Relaxed structures: CrRuFeAl

In CrRuFeAl, every Al atom was replaced by Zn or Ga. Each began in the structure of CrRuFeAl, and the atoms and the lattice relaxed within its symmetry.

CrRuFeAl (F-43m), spin-polarized, relaxed in r2SCAN (VASP):
{"group": "F-43m", "cell": {"a": 5.862}, "sites": [["Al", "4b", 0, 0, 0.5], ["Cr", "4a", 0, 0, 0], ["Fe", "4c", 0.25, 0.25, 0.25], ["Ru", "4d", 0.25, 0.25, 0.75]]}

CrRuFeAl (F-43m), spin-polarized, relaxed in PBEsol (GPAW):
{"group": "F-43m", "cell": {"a": 5.776}, "sites": [["Al", "4b", 0, 0, 0.5], ["Cr", "4a", 0, 0, 0], ["Fe", "4c", 0.25, 0.25, 0.25], ["Ru", "4d", 0.25, 0.25, 0.75]]}

CrRuFeAl (F-43m), spin-polarized, relaxed in WC (Quantum ESPRESSO):
{"group": "F-43m", "cell": {"a": 5.775}, "sites": [["Al", "4b", 0, 0, 0.5], ["Cr", "4a", 0, 0, 0], ["Fe", "4c", 0.25, 0.25, 0.25], ["Ru", "4d", 0.25, 0.25, 0.75]]}

CrRuFeAl (F-43m), spin-polarized, relaxed in TM (VASP):
{"group": "F-43m", "cell": {"a": 5.778}, "sites": [["Al", "4b", 0, 0, 0.5], ["Cr", "4a", 0, 0, 0], ["Fe", "4c", 0.25, 0.25, 0.25], ["Ru", "4d", 0.25, 0.25, 0.75]]}

CrRuFeAl (F-43m), spin-polarized, relaxed in LAK (VASP):
{"group": "F-43m", "cell": {"a": 5.953}, "sites": [["Al", "4b", 0, 0, 0.5], ["Cr", "4a", 0, 0, 0], ["Fe", "4c", 0.25, 0.25, 0.25], ["Ru", "4d", 0.25, 0.25, 0.75]]}

CrRuFeGa (F-43m), spin-polarized, relaxed in WC (Quantum ESPRESSO):
{"group": "F-43m", "cell": {"a": 5.794}, "sites": [["Cr", "4a", 0, 0, 0], ["Fe", "4c", 0.25, 0.25, 0.25], ["Ga", "4b", 0, 0, 0.5], ["Ru", "4d", 0.25, 0.25, 0.75]]}

CrRuFeGa (F-43m), spin-polarized, relaxed in SCAN (GPAW):
{"group": "F-43m", "cell": {"a": 5.856}, "sites": [["Cr", "4a", 0, 0, 0], ["Fe", "4c", 0.25, 0.25, 0.25], ["Ga", "4b", 0, 0, 0.5], ["Ru", "4d", 0.25, 0.25, 0.75]]}

CrRuFeGa (F-43m), spin-polarized, relaxed in TM (VASP):
{"group": "F-43m", "cell": {"a": 5.804}, "sites": [["Cr", "4a", 0, 0, 0], ["Fe", "4c", 0.25, 0.25, 0.25], ["Ga", "4b", 0, 0, 0.5], ["Ru", "4d", 0.25, 0.25, 0.75]]}

CrRuFeGa (F-43m), spin-polarized, relaxed in LAK (VASP):
{"group": "F-43m", "cell": {"a": 5.99}, "sites": [["Cr", "4a", 0, 0, 0], ["Fe", "4c", 0.25, 0.25, 0.25], ["Ga", "4b", 0, 0, 0.5], ["Ru", "4d", 0.25, 0.25, 0.75]]}

CrRuFeGa (F-43m), held on the lattice of CrRuFeAl, spin-polarized, relaxed in r2SCAN (VASP):
{"group": "F-43m", "cell": {"a": 5.862}, "sites": [["Cr", "4a", 0, 0, 0], ["Fe", "4c", 0.25, 0.25, 0.25], ["Ga", "4b", 0, 0, 0.5], ["Ru", "4d", 0.25, 0.25, 0.75]]}

CrRuFeGa (F-43m), held on the lattice of CrRuFeAl, spin-polarized, relaxed in PBEsol (GPAW):
{"group": "F-43m", "cell": {"a": 5.776}, "sites": [["Cr", "4a", 0, 0, 0], ["Fe", "4c", 0.25, 0.25, 0.25], ["Ga", "4b", 0, 0, 0.5], ["Ru", "4d", 0.25, 0.25, 0.75]]}

CrRuFeGa (F-43m), held on the lattice of CrRuFeAl, spin-polarized, relaxed in WC (Quantum ESPRESSO):
{"group": "F-43m", "cell": {"a": 5.775}, "sites": [["Cr", "4a", 0, 0, 0], ["Fe", "4c", 0.25, 0.25, 0.25], ["Ga", "4b", 0, 0, 0.5], ["Ru", "4d", 0.25, 0.25, 0.75]]}

CrRuFeGa (F-43m), held on the lattice of CrRuFeAl, spin-polarized, relaxed in LAK (VASP):
{"group": "F-43m", "cell": {"a": 5.953}, "sites": [["Cr", "4a", 0, 0, 0], ["Fe", "4c", 0.25, 0.25, 0.25], ["Ga", "4b", 0, 0, 0.5], ["Ru", "4d", 0.25, 0.25, 0.75]]}
